Relaxed structures: V10InGa

Biaxial strain was applied to V10InGa in the (100) plane. Positive strain is tensile. Indices refer to the conventional cell of the ordered crystal (C2/m). The atoms and the rest of the lattice relaxed, so that the only stress is the imposed one.

V10InGa (C2/m), relaxed in optB88-vdW (SIESTA):
{"group": "C2/m", "cell": {"a": 8.789, "b": 6.229, "c": 6.589, "beta": 109.46}, "sites": [["Ga", "2a", 0, 0, 0], ["In", "2b", 0, 0.5, 0], ["V", "4e", 0.25, 0.25, 0], ["V", "4i", 0.1669, 0, 0.6742], ["V", "4i", 0.1698, 0.5, 0.6731], ["V", "8j", 0.0914, 0.2431, 0.3653]]}

V10InGa (C2/m), -2% biaxial strain in the (100) plane, relaxed in r2SCAN (our DFT code):
{"group": "C2/m", "cell": {"a": 8.84, "b": 6.071, "c": 6.427, "beta": 108.25}, "sites": [["Ga", "2a", 0, 0, 0], ["In", "2b", 0, 0.5, 0], ["V", "4e", 0.25, 0.25, 0], ["V", "4i", 0.1661, 0, 0.6744], ["V", "4i", 0.1685, 0.5, 0.6724], ["V", "8j", 0.0925, 0.2436, 0.365]]}

V10InGa (C2/m), -2% biaxial strain in the (100) plane, relaxed in PBEsol (our DFT code):
{"group": "C2/m", "cell": {"a": 8.776, "b": 6.032, "c": 6.378, "beta": 108.18}, "sites": [["Ga", "2a", 0, 0, 0], ["In", "2b", 0, 0.5, 0], ["V", "4e", 0.25, 0.25, 0], ["V", "4i", 0.1657, 0, 0.6744], ["V", "4i", 0.1683, 0.5, 0.6723], ["V", "8j", 0.0929, 0.2434, 0.3647]]}

V10InGa (C2/m), -2% biaxial strain in the (100) plane, relaxed in HSE06 (our DFT code):
{"group": "C2/m", "cell": {"a": 8.854, "b": 6.03, "c": 6.385, "beta": 108.38}, "sites": [["Ga", "2a", 0, 0, 0], ["In", "2b", 0, 0.5, 0], ["V", "4e", 0.25, 0.25, 0], ["V", "4i", 0.1665, 0, 0.6736], ["V", "4i", 0.1687, 0.5, 0.672], ["V", "8j", 0.093, 0.2444, 0.369]]}

V10InGa (C2/m), -1% biaxial strain in the (100) plane, relaxed in r2SCAN (our DFT code):
{"group": "C2/m", "cell": {"a": 8.791, "b": 6.133, "c": 6.493, "beta": 108.89}, "sites": [["Ga", "2a", 0, 0, 0], ["In", "2b", 0, 0.5, 0], ["V", "4e", 0.25, 0.25, 0], ["V", "4i", 0.1668, 0, 0.6745], ["V", "4i", 0.1693, 0.5, 0.6731], ["V", "8j", 0.0917, 0.2435, 0.3647]]}

V10InGa (C2/m), -1% biaxial strain in the (100) plane, relaxed in PBEsol (our DFT code):
{"group": "C2/m", "cell": {"a": 8.723, "b": 6.093, "c": 6.443, "beta": 108.86}, "sites": [["Ga", "2a", 0, 0, 0], ["In", "2b", 0, 0.5, 0], ["V", "4e", 0.25, 0.25, 0], ["V", "4i", 0.1665, 0, 0.6745], ["V", "4i", 0.1692, 0.5, 0.6732], ["V", "8j", 0.0919, 0.2433, 0.3644]]}

V10InGa (C2/m), -1% biaxial strain in the (100) plane, relaxed in HSE06 (our DFT code):
{"group": "C2/m", "cell": {"a": 8.815, "b": 6.091, "c": 6.451, "beta": 109.06}, "sites": [["Ga", "2a", 0, 0, 0], ["In", "2b", 0, 0.5, 0], ["V", "4e", 0.25, 0.25, 0], ["V", "4i", 0.167, 0, 0.6736], ["V", "4i", 0.1693, 0.5, 0.6726], ["V", "8j", 0.0924, 0.2444, 0.3691]]}

V10InGa (C2/m), +1% biaxial strain in the (100) plane, relaxed in r2SCAN (our DFT code):
{"group": "C2/m", "cell": {"a": 8.694, "b": 6.257, "c": 6.624, "beta": 109.98}, "sites": [["Ga", "2a", 0, 0, 0], ["In", "2b", 0, 0.5, 0], ["V", "4e", 0.25, 0.25, 0], ["V", "4i", 0.1676, 0, 0.6745], ["V", "4i", 0.1704, 0.5, 0.6743], ["V", "8j", 0.0905, 0.2431, 0.3636]]}

V10InGa (C2/m), +1% biaxial strain in the (100) plane, relaxed in PBEsol (our DFT code):
{"group": "C2/m", "cell": {"a": 8.615, "b": 6.216, "c": 6.574, "beta": 109.93}, "sites": [["Ga", "2a", 0, 0, 0], ["In", "2b", 0, 0.5, 0], ["V", "4e", 0.25, 0.25, 0], ["V", "4i", 0.1676, 0, 0.6746], ["V", "4i", 0.1706, 0.5, 0.6743], ["V", "8j", 0.0903, 0.243, 0.3632]]}

V10InGa (C2/m), +1% biaxial strain in the (100) plane, relaxed in HSE06 (our DFT code):
{"group": "C2/m", "cell": {"a": 8.744, "b": 6.214, "c": 6.581, "beta": 110.28}, "sites": [["Ga", "2a", 0, 0, 0], ["In", "2b", 0, 0.5, 0], ["V", "4e", 0.25, 0.25, 0], ["V", "4i", 0.1674, 0, 0.6736], ["V", "4i", 0.1699, 0.5, 0.6736], ["V", "8j", 0.0918, 0.244, 0.3691]]}

V10InGa (C2/m), +2% biaxial strain in the (100) plane, relaxed in r2SCAN (our DFT code):
{"group": "C2/m", "cell": {"a": 8.637, "b": 6.319, "c": 6.689, "beta": 110.42}, "sites": [["Ga", "2a", 0, 0, 0], ["In", "2b", 0, 0.5, 0], ["V", "4e", 0.25, 0.25, 0], ["V", "4i", 0.1678, 0, 0.6745], ["V", "4i", 0.1708, 0.5, 0.6749], ["V", "8j", 0.09, 0.2427, 0.3626]]}

V10InGa (C2/m), +2% biaxial strain in the (100) plane, relaxed in PBEsol (our DFT code):
{"group": "C2/m", "cell": {"a": 8.54, "b": 6.278, "c": 6.639, "beta": 110.26}, "sites": [["Ga", "2a", 0, 0, 0], ["In", "2b", 0, 0.5, 0], ["V", "4e", 0.25, 0.25, 0], ["V", "4i", 0.1679, 0, 0.6746], ["V", "4i", 0.171, 0.5, 0.6748], ["V", "8j", 0.0895, 0.2426, 0.3619]]}

V10InGa (C2/m), +2% biaxial strain in the (100) plane, relaxed in TM (VASP):
{"group": "C2/m", "cell": {"a": 8.572, "b": 6.322, "c": 6.714, "beta": 110.34}, "sites": [["Ga", "2a", 0, 0, 0], ["In", "2b", 0, 0.5, 0], ["V", "4e", 0.25, 0.25, 0], ["V", "4i", 0.1682, 0, 0.6733], ["V", "4i", 0.1718, 0.5, 0.6752], ["V", "8j", 0.0887, 0.2454, 0.3597]]}

V10InGa (C2/m), +2% biaxial strain in the (100) plane, relaxed in HSE06 (our DFT code):
{"group": "C2/m", "cell": {"a": 8.709, "b": 6.276, "c": 6.647, "beta": 110.85}, "sites": [["Ga", "2a", 0, 0, 0], ["In", "2b", 0, 0.5, 0], ["V", "4e", 0.25, 0.25, 0], ["V", "4i", 0.1674, 0, 0.6736], ["V", "4i", 0.1701, 0.5, 0.6741], ["V", "8j", 0.0917, 0.2438, 0.3691]]}

V10InGa (C2/m), +2% biaxial strain in the (100) plane, relaxed in optB88-vdW (SIESTA):
{"group": "C2/m", "cell": {"a": 8.657, "b": 6.354, "c": 6.721, "beta": 110.36}, "sites": [["Ga", "2a", 0, 0, 0], ["In", "2b", 0, 0.5, 0], ["V", "4e", 0.25, 0.25, 0], ["V", "4i", 0.1677, 0, 0.674], ["V", "4i", 0.1708, 0.5, 0.6741], ["V", "8j", 0.0897, 0.2423, 0.3631]]}

V10InGa (C2/m), +2% biaxial strain in the (100) plane, other dimensions held, relaxed in r2SCAN (our DFT code):
{"group": "C2/m", "cell": {"a": 8.762, "b": 6.319, "c": 6.689, "beta": 109.83}, "sites": [["Ga", "2a", 0, 0, 0], ["In", "2b", 0, 0.5, 0], ["V", "4e", 0.25, 0.25, 0], ["V", "4i", 0.1674, 0, 0.6739], ["V", "4i", 0.1703, 0.5, 0.6739], ["V", "8j", 0.0907, 0.2429, 0.3644]]}

V10InGa (C2/m), +2% biaxial strain in the (100) plane, other dimensions held, relaxed in PBEsol (our DFT code):
{"group": "C2/m", "cell": {"a": 8.69, "b": 6.278, "c": 6.639, "beta": 109.8}, "sites": [["Ga", "2a", 0, 0, 0], ["In", "2b", 0, 0.5, 0], ["V", "4e", 0.25, 0.25, 0], ["V", "4i", 0.1674, 0, 0.674], ["V", "4i", 0.1705, 0.5, 0.6739], ["V", "8j", 0.0905, 0.2428, 0.3642]]}

V10InGa (C2/m), +2% biaxial strain in the (100) plane, other dimensions held, relaxed in HSE06 (our DFT code):
{"group": "C2/m", "cell": {"a": 8.798, "b": 6.276, "c": 6.646, "beta": 110.04}, "sites": [["Ga", "2a", 0, 0, 0], ["In", "2b", 0, 0.5, 0], ["V", "4e", 0.25, 0.25, 0], ["V", "4i", 0.1672, 0, 0.6731], ["V", "4i", 0.1697, 0.5, 0.6732], ["V", "8j", 0.0921, 0.2441, 0.3702]]}
